Relaxed structures: KBaHgBi

In KBaHgBi, every K atom was replaced by Na or Rb. Each began in the structure of KBaHgBi, and the atoms and the lattice relaxed within its symmetry.

KBaHgBi (F-43m), relaxed in WC (Quantum ESPRESSO):
{"group": "F-43m", "cell": {"a": 8.262}, "sites": [["Ba", "4b", 0, 0, 0.5], ["Bi", "4d", 0.25, 0.25, 0.75], ["Hg", "4c", 0.25, 0.25, 0.25], ["K", "4a", 0, 0, 0]]}

NaBaHgBi (F-43m), relaxed in r2SCAN (VASP):
{"group": "F-43m", "cell": {"a": 8.14}, "sites": [["Ba", "4b", 0, 0, 0.5], ["Bi", "4d", 0.25, 0.25, 0.75], ["Hg", "4c", 0.25, 0.25, 0.25], ["Na", "4a", 0, 0, 0]]}

NaBaHgBi (F-43m), relaxed in PBEsol (VASP):
{"group": "F-43m", "cell": {"a": 8.002}, "sites": [["Ba", "4b", 0, 0, 0.5], ["Bi", "4d", 0.25, 0.25, 0.75], ["Hg", "4c", 0.25, 0.25, 0.25], ["Na", "4a", 0, 0, 0]]}

NaBaHgBi (F-43m), relaxed in WC (Quantum ESPRESSO):
{"group": "F-43m", "cell": {"a": 8.014}, "sites": [["Ba", "4b", 0, 0, 0.5], ["Bi", "4d", 0.25, 0.25, 0.75], ["Hg", "4c", 0.25, 0.25, 0.25], ["Na", "4a", 0, 0, 0]]}

RbBaHgBi (F-43m), relaxed in WC (Quantum ESPRESSO):
{"group": "F-43m", "cell": {"a": 8.395}, "sites": [["Ba", "4b", 0, 0, 0.5], ["Bi", "4d", 0.25, 0.25, 0.75], ["Hg", "4c", 0.25, 0.25, 0.25], ["Rb", "4a", 0, 0, 0]]}

RbBaHgBi (F-43m), held on the lattice of KBaHgBi, relaxed in r2SCAN (VASP):
{"group": "F-43m", "cell": {"a": 8.408}, "sites": [["Ba", "4b", 0, 0, 0.5], ["Bi", "4d", 0.25, 0.25, 0.75], ["Hg", "4c", 0.25, 0.25, 0.25], ["Rb", "4a", 0, 0, 0]]}

RbBaHgBi (F-43m), held on the lattice of KBaHgBi, relaxed in PBEsol (VASP):
{"group": "F-43m", "cell": {"a": 8.266}, "sites": [["Ba", "4b", 0, 0, 0.5], ["Bi", "4d", 0.25, 0.25, 0.75], ["Hg", "4c", 0.25, 0.25, 0.25], ["Rb", "4a", 0, 0, 0]]}

RbBaHgBi (F-43m), held on the lattice of KBaHgBi, relaxed in WC (Quantum ESPRESSO):
{"group": "F-43m", "cell": {"a": 8.263}, "sites": [["Ba", "4b", 0, 0, 0.5], ["Bi", "4d", 0.25, 0.25, 0.75], ["Hg", "4c", 0.25, 0.25, 0.25], ["Rb", "4a", 0, 0, 0]]}
